Relaxed structures: C4Cl4S3

Hydrostatic pressure was applied to C4Cl4S3. The atoms and the lattice relaxed at each pressure.

C4Cl4S3 (P-1), relaxed in r2SCAN+D3(BJ):
{"group": "P-1", "cell": {"a": 7.523, "b": 7.872, "c": 8.579, "alpha": 109.0, "beta": 103.34, "gamma": 97.28}, "sites": [["C", "2i", 0.225, 0.9239, 0.8758], ["C", "2i", 0.2743, 0.0327, 0.1895], ["C", "2i", 0.31, 0.1083, 0.9544], ["C", "2i", 0.3388, 0.1721, 0.1388], ["Cl", "2i", 0.1446, 0.3388, 0.7727], ["Cl", "2i", 0.1667, 0.792, 0.6638], ["Cl", "2i", 0.2395, 0.5334, 0.2699], ["Cl", "2i", 0.2812, 0.046, 0.3915], ["S", "2i", 0.1797, 0.825, 0.019], ["S", "2i", 0.382, 0.2433, 0.847], ["S", "2i", 0.4518, 0.3904, 0.2846]]}

C4Cl4S3 (P-1), relaxed in HSE06+D3(BJ):
{"group": "P-1", "cell": {"a": 7.565, "b": 7.874, "c": 8.595, "alpha": 108.78, "beta": 103.8, "gamma": 97.58}, "sites": [["C", "2i", 0.2254, 0.9256, 0.8769], ["C", "2i", 0.2748, 0.0339, 0.1889], ["C", "2i", 0.3089, 0.1097, 0.9553], ["C", "2i", 0.3377, 0.1732, 0.1387], ["Cl", "2i", 0.1474, 0.3407, 0.7766], ["Cl", "2i", 0.167, 0.7938, 0.6658], ["Cl", "2i", 0.2401, 0.5302, 0.2702], ["Cl", "2i", 0.2819, 0.0466, 0.39], ["S", "2i", 0.1814, 0.827, 0.0193], ["S", "2i", 0.3808, 0.2454, 0.8484], ["S", "2i", 0.4507, 0.3922, 0.2847]]}

C4Cl4S3 (P-1), at 1.5 GPa, relaxed in r2SCAN+D3(BJ):
{"group": "P-1", "cell": {"a": 7.237, "b": 7.636, "c": 8.469, "alpha": 109.85, "beta": 104.24, "gamma": 98.03}, "sites": [["C", "2i", 0.2149, 0.91, 0.8715], ["C", "2i", 0.2752, 0.032, 0.1931], ["C", "2i", 0.31, 0.102, 0.9522], ["C", "2i", 0.3451, 0.1732, 0.1408], ["Cl", "2i", 0.1373, 0.3361, 0.771], ["Cl", "2i", 0.1481, 0.7695, 0.6539], ["Cl", "2i", 0.2468, 0.5459, 0.2756], ["Cl", "2i", 0.2867, 0.0549, 0.4008], ["S", "2i", 0.168, 0.813, 0.0182], ["S", "2i", 0.385, 0.2391, 0.8435], ["S", "2i", 0.4686, 0.4024, 0.2895]]}

C4Cl4S3 (P-1), at 1.5 GPa, relaxed in rVV10:
{"group": "P-1", "cell": {"a": 7.237, "b": 7.638, "c": 8.444, "alpha": 109.38, "beta": 104.61, "gamma": 98.36}, "sites": [["C", "2i", 0.2118, 0.9064, 0.8706], ["C", "2i", 0.2722, 0.0285, 0.195], ["C", "2i", 0.3086, 0.0991, 0.952], ["C", "2i", 0.3437, 0.1703, 0.1418], ["Cl", "2i", 0.1367, 0.3424, 0.7712], ["Cl", "2i", 0.1448, 0.7652, 0.6507], ["Cl", "2i", 0.2452, 0.5482, 0.276], ["Cl", "2i", 0.2826, 0.0526, 0.4053], ["S", "2i", 0.1635, 0.8073, 0.0188], ["S", "2i", 0.387, 0.2379, 0.8431], ["S", "2i", 0.4705, 0.4003, 0.2918]]}

C4Cl4S3 (P-1), at 1.5 GPa, relaxed in HSE06+D3(BJ):
{"group": "P-1", "cell": {"a": 7.243, "b": 7.625, "c": 8.461, "alpha": 109.6, "beta": 104.66, "gamma": 98.22}, "sites": [["C", "2i", 0.2161, 0.9116, 0.8722], ["C", "2i", 0.2761, 0.0329, 0.1927], ["C", "2i", 0.3095, 0.1034, 0.9527], ["C", "2i", 0.3446, 0.1743, 0.1407], ["Cl", "2i", 0.1386, 0.3379, 0.7744], ["Cl", "2i", 0.1492, 0.7708, 0.6551], ["Cl", "2i", 0.2472, 0.5432, 0.2759], ["Cl", "2i", 0.2873, 0.055, 0.3999], ["S", "2i", 0.1705, 0.8146, 0.0185], ["S", "2i", 0.3838, 0.2414, 0.8439], ["S", "2i", 0.4683, 0.4043, 0.29]]}

C4Cl4S3 (P-1), at 3 GPa, relaxed in r2SCAN+D3(BJ):
{"group": "P-1", "cell": {"a": 7.072, "b": 7.493, "c": 8.401, "alpha": 110.28, "beta": 104.8, "gamma": 98.3}, "sites": [["C", "2i", 0.2096, 0.903, 0.8693], ["C", "2i", 0.2756, 0.0317, 0.1955], ["C", "2i", 0.3113, 0.0991, 0.9519], ["C", "2i", 0.3495, 0.1742, 0.1428], ["Cl", "2i", 0.134, 0.335, 0.7711], ["Cl", "2i", 0.1385, 0.7581, 0.6485], ["Cl", "2i", 0.2502, 0.5526, 0.2789], ["Cl", "2i", 0.2886, 0.0599, 0.4063], ["S", "2i", 0.1607, 0.8066, 0.0176], ["S", "2i", 0.3887, 0.2379, 0.8431], ["S", "2i", 0.4788, 0.4097, 0.2932]]}

C4Cl4S3 (P-1), at 3 GPa, relaxed in HSE06+D3(BJ):
{"group": "P-1", "cell": {"a": 7.063, "b": 7.482, "c": 8.39, "alpha": 110.08, "beta": 105.28, "gamma": 98.52}, "sites": [["C", "2i", 0.2112, 0.9045, 0.8697], ["C", "2i", 0.277, 0.0334, 0.1952], ["C", "2i", 0.3112, 0.1009, 0.9521], ["C", "2i", 0.3495, 0.176, 0.1428], ["Cl", "2i", 0.1348, 0.3372, 0.7752], ["Cl", "2i", 0.14, 0.7589, 0.649], ["Cl", "2i", 0.2509, 0.5508, 0.2794], ["Cl", "2i", 0.2893, 0.0608, 0.4055], ["S", "2i", 0.1637, 0.8084, 0.0177], ["S", "2i", 0.3876, 0.2409, 0.8433], ["S", "2i", 0.4792, 0.4129, 0.2939]]}

C4Cl4S3 (P-1), at 4.5 GPa, relaxed in r2SCAN+D3(BJ):
{"group": "P-1", "cell": {"a": 6.955, "b": 7.384, "c": 8.349, "alpha": 110.57, "beta": 105.2, "gamma": 98.38}, "sites": [["C", "2i", 0.206, 0.8985, 0.8681], ["C", "2i", 0.2761, 0.0317, 0.1976], ["C", "2i", 0.3128, 0.0974, 0.9523], ["C", "2i", 0.3534, 0.175, 0.1447], ["Cl", "2i", 0.1316, 0.3337, 0.7709], ["Cl", "2i", 0.1323, 0.7511, 0.6448], ["Cl", "2i", 0.2522, 0.5571, 0.2812], ["Cl", "2i", 0.2897, 0.0634, 0.4104], ["S", "2i", 0.1553, 0.8023, 0.0172], ["S", "2i", 0.3923, 0.2378, 0.8436], ["S", "2i", 0.4865, 0.4151, 0.2962]]}

C4Cl4S3 (P-1), at 4.5 GPa, relaxed in rVV10:
{"group": "P-1", "cell": {"a": 6.969, "b": 7.419, "c": 8.341, "alpha": 110.15, "beta": 105.32, "gamma": 98.67}, "sites": [["C", "2i", 0.2035, 0.8966, 0.8674], ["C", "2i", 0.2736, 0.0284, 0.1989], ["C", "2i", 0.3115, 0.0953, 0.9522], ["C", "2i", 0.3519, 0.172, 0.1455], ["Cl", "2i", 0.1296, 0.75, 0.6421], ["Cl", "2i", 0.1315, 0.3392, 0.7715], ["Cl", "2i", 0.2515, 0.5583, 0.281], ["Cl", "2i", 0.2863, 0.0604, 0.4137], ["S", "2i", 0.1516, 0.7983, 0.0174], ["S", "2i", 0.3944, 0.2371, 0.8438], ["S", "2i", 0.488, 0.4115, 0.2979]]}

C4Cl4S3 (P-1), at 4.5 GPa, relaxed in HSE06+D3(BJ):
{"group": "P-1", "cell": {"a": 6.936, "b": 7.371, "c": 8.325, "alpha": 110.28, "beta": 105.69, "gamma": 98.61}, "sites": [["C", "2i", 0.208, 0.9001, 0.8683], ["C", "2i", 0.2771, 0.033, 0.1973], ["C", "2i", 0.313, 0.0994, 0.9524], ["C", "2i", 0.3532, 0.1768, 0.1447], ["Cl", "2i", 0.1326, 0.3368, 0.7754], ["Cl", "2i", 0.1343, 0.7521, 0.645], ["Cl", "2i", 0.2526, 0.5551, 0.2816], ["Cl", "2i", 0.2897, 0.0637, 0.4097], ["S", "2i", 0.1583, 0.8041, 0.0173], ["S", "2i", 0.3915, 0.2412, 0.8435], ["S", "2i", 0.4868, 0.4181, 0.2972]]}
